Relaxed structures: BeZn3S4

In BeZn3S4, one S atom in 16 (site 2 of 4) was replaced by P or Cl. All runs used one cell of 32 atoms, in which the atoms and the lattice relaxed.

P substituting for S (site 2 of 4) in BeZn3S4 (P3m1), 1 in 16, relaxed in r2SCAN (VASP):
{"group": "P3m1", "cell": {"a": 7.42, "c": 12.298}, "sites": [["Be", "1b", "1/3", "2/3", 0.5002], ["Be", "3d", 0.3326, 0.1663, 0.5018], ["P", "1a", 0, 0, 0.4499], ["S", "1a", 0, 0, 0.9307], ["S", "1b", "1/3", "2/3", 0.1907], ["S", "1b", "1/3", "2/3", 0.6725], ["S", "3d", 0.0003, 0.5001, 0.4495], ["S", "3d", 0.0008, 0.5004, 0.9314], ["S", "3d", 0.3332, 0.1666, 0.1885], ["S", "3d", 0.335, 0.1675, 0.6737], ["Zn", "1a", 0, 0, 0.2646], ["Zn", "1a", 0, 0, 0.7418], ["Zn", "1b", "1/3", "2/3", 0.0023], ["Zn", "3d", 0.001, 0.5005, 0.743], ["Zn", "3d", 0.3336, 0.1668, 0.001], ["Zn", "3d", 0.5008, 0.0016, 0.2604]]}

P substituting for S (site 2 of 4) in BeZn3S4 (P3m1), 1 in 16, relaxed in PBEsol (VASP):
{"group": "P3m1", "cell": {"a": 7.379, "c": 12.22}, "sites": [["Be", "1b", "1/3", "2/3", 0.4994], ["Be", "3d", 0.3332, 0.1666, 0.5003], ["P", "1a", 0, 0, 0.4517], ["S", "1a", 0, 0, 0.9305], ["S", "1b", "1/3", "2/3", 0.1912], ["S", "1b", "1/3", "2/3", 0.6723], ["S", "3d", 0.0007, 0.5004, 0.9316], ["S", "3d", 0.3326, 0.1663, 0.1888], ["S", "3d", 0.335, 0.1675, 0.6731], ["S", "3d", 0.5001, 0.0002, 0.45], ["Zn", "1a", 0, 0, 0.2652], ["Zn", "1a", 0, 0, 0.7413], ["Zn", "1b", "1/3", "2/3", 0.0028], ["Zn", "3d", 0.0007, 0.5003, 0.743], ["Zn", "3d", 0.3333, 0.1667, 0.001], ["Zn", "3d", 0.5009, 0.0018, 0.2607]]}

Cl substituting for S (site 2 of 4) in BeZn3S4 (P3m1), 1 in 16, relaxed in r2SCAN (VASP) (doubtful: the cell, or its vacuum, may be too small for this result):
32
Lattice="6.4933 0.0373 -3.7659 -6.4933 -0.0373 -3.7659 0.0709 12.2226 0" pbc="T T T"
Zn -1.105 0.008 -5.638
S -1.102 2.332 -5.638
Zn 1.067 3.155 -5.638
S 1.086 5.488 -5.638
Be -1.059 6.164 -5.638
S -1.04 8.258 -5.638
Zn 1.118 9.131 -5.638
S 1.139 11.448 -5.638
Be 2.587 6.352 -4.431
Zn -4.358 -0.021 -3.776
S -4.37 2.317 -3.774
Zn -2.201 3.144 -3.771
S -2.114 5.475 -3.772
S 2.236 8.262 -3.802
Zn 4.387 9.12 -3.765
S -2.112 11.4 -3.763
Zn 2.135 0.016 -3.734
S 2.123 2.354 -3.736
Zn 4.292 3.181 -3.739
S 4.38 5.512 -3.738
S -4.257 8.224 -3.708
Zn -2.107 9.082 -3.745
S 4.382 11.438 -3.747
Be -3.906 6.315 -3.08
S -1.18 2.279 -1.872
Zn 0.969 3.068 -1.872
Cl 0.761 5.392 -1.872
Be -1.258 6.119 -1.872
S -1.046 8.215 -1.872
Zn 1.141 8.962 -1.872
S 1.14 11.351 -1.872
Zn -1.026 12.173 -1.872

Cl substituting for S (site 2 of 4) in BeZn3S4 (P3m1), 1 in 16, relaxed in PBEsol (VASP) (doubtful: the cell, or its vacuum, may be too small for this result):
32
Lattice="6.454 0.0358 -3.7436 -6.454 -0.0358 -3.7436 0.068 12.1551 0" pbc="T T T"
Zn -1.1 0.01 -5.605
S -1.096 2.323 -5.605
Zn 1.063 3.138 -5.605
S 1.073 5.458 -5.605
Be -1.048 6.119 -5.605
S -1.032 8.208 -5.605
Zn 1.112 9.083 -5.605
S 1.129 11.386 -5.605
Be 2.563 6.308 -4.395
Zn -4.332 -0.024 -3.755
S -4.344 2.303 -3.753
S -2.092 5.45 -3.75
S 2.218 8.215 -3.778
Zn 2.122 0.012 -3.711
S 2.11 2.339 -3.713
Zn -2.19 3.136 -3.75
Zn 4.264 3.172 -3.716
S 4.362 5.486 -3.715
S -4.236 8.179 -3.688
Zn -2.097 9.029 -3.726
Zn 4.357 9.065 -3.739
S -2.101 11.336 -3.74
S 4.353 11.372 -3.725
Be -3.891 6.272 -3.07
S -1.177 2.273 -1.861
Zn 0.962 3.056 -1.861
Cl 0.774 5.383 -1.861
Be -1.239 6.075 -1.861
S -1.051 8.163 -1.861
Zn 1.123 8.915 -1.861
S 1.127 11.285 -1.861
Zn -1.024 12.113 -1.861
